Crystal record: TaNbS5 (P21/m)

TaNbS5 was modelled from TaNbO5 (P21/m; itself made from Ta2O5 by substitution) by replacing O by S.

Structure relaxed by r2SCAN in the program VASP. Also run on that structure: PBE (Quantum ESPRESSO). Relaxed separately: PBEsol (VASP) and the machine-learned potential MACE-MPA-0.

Computing times, on virtual CPUs of a shared server
Method | k-points | One run
r2SCAN (VASP) | 7×7×2 | not given
r2SCAN (GPAW) | 7×7×2 | 14 min on 8 CPUs
PBEsol (VASP) | 7×7×2 | not given
PBE (Quantum ESPRESSO) | 7×7×2 | not given
r2SCAN+rVV10 (VASP) | 7×7×2 | not given
MACE-MPA-0 | n/a | under 1 s on 1 CPU
One run is the wall time to compute the 14-atom cell from scratch, at fixed geometry with those k-points, plus any analysis of its bands, orbitals and charges, which differs between methods.

The cell's proportions changed by 29% as it relaxed. The formation energy's elemental references include the S8 molecule.

The crystal is monoclinic (P21/m). Its primitive cell in POSCAR format:
TaNbS5
1.0
-6.1041 0 -0.0104
0 -4.5778 0
0.0013 0 14.5083
S Nb Ta
10 2 2
Direct
0.0241 0.25 0.5713
0.9759 0.75 0.4287
0.9706 0.75 0.0723
0.0294 0.25 0.9277
0.5453 0.75 0.8908
0.4547 0.25 0.1092
0.4557 0.25 0.3911
0.9588 0.25 0.2505
0.0412 0.75 0.7495
0.5443 0.75 0.6089
0.1072 0.25 0.0997
0.8928 0.75 0.9003
0.8932 0.75 0.5997
0.1068 0.25 0.4003

Band gap (eV): r2SCAN gives 1.17, PBEsol gives 0.53, PBE gives 0.91
Formation energy (eV/atom): r2SCAN gives −0.861, PBEsol gives −0.658, MACE-MPA-0 gives −0.671
Volume per atom (Å³): r2SCAN gives 28.96, PBEsol gives 26.75, MACE-MPA-0 gives 30.98

In r2SCAN the gap is indirect; the valence edge is mainly S p; the conduction edge is mainly Nb d and Ta d.

At 0 K, MACE-MPA-0 finds a vibration that is very soft or unstable.